Computed properties of Ba2Y4Se5S (C2/m)

Ba2Y4Se5S was modelled from BaY2S3 (P-3m1) by replacing 83.3% of the S by Se in an ordered pattern.

How was it computed?
Structure relaxed by r2SCAN in the program VASP. Relaxed separately: PBEsol (VASP) and the machine-learned potential SevenNet-l3i5.

Computing times, on virtual CPUs of a shared AMD EPYC server
Method | k-points | One run
r2SCAN (VASP) | 7×7×7 | not given
r2SCAN (GPAW) | 7×7×7 | 27 min on 8 CPUs
PBEsol (VASP) | 7×7×7 | not given
SevenNet-l3i5 | n/a | under 1 s on 1 CPU
One run is the wall time to compute the 12-atom cell from scratch, at fixed geometry with those k-points, plus any analysis of its bands, orbitals and charges, which differs between methods.

The formation energy's elemental references include the S8 molecule. The density of states is a broadened average over interpolated bands, and can be 20% or more from the value at the Fermi level itself.

Where are the atoms?
The crystal is monoclinic (C2/m). Its primitive cell in POSCAR format:
Ba2Y4Se5S
1.0
-4.1602 0 0
0 7.2664 0.014
2.0801 -3.6537 -10.604
Se S Y Ba
5 1 4 2
Direct
0.75 0.75 0.5
0.5983 0.9321 0.1966
0.1035 0.4366 0.2071
0.3965 0.0634 0.7929
0.9017 0.5679 0.8034
0.25 0.25 0.5
0.8204 0.1678 0.6408
0.3228 0.6394 0.6457
0.1772 0.8606 0.3543
0.6796 0.3322 0.3592
0.9989 0.0032 0.9978
0.5011 0.4968 0.0022

What does the calculation predict?
Formation energy (eV/atom): r2SCAN gives −2.168, PBEsol gives −1.964, SevenNet-l3i5 gives −1.892
Volume per atom (Å³): r2SCAN gives 26.69, PBEsol gives 25.65, SevenNet-l3i5 gives 27.09
Bulk modulus (GPa): SevenNet-l3i5 gives 60
Density of states within 0.4 eV of E_F (states/eV per atom): r2SCAN gives 0.37, PBEsol gives 0.37

It has no band gap in r2SCAN, and the states at the Fermi level are mainly Y d.

What is known of its stability?
At 0 K, SevenNet-l3i5 finds no imaginary vibration in a supercell of 24 atoms. Its r2SCAN energy of mixing from BaY2S3 and BaY2Se3 in the P-3m1 structure is −5 meV/atom.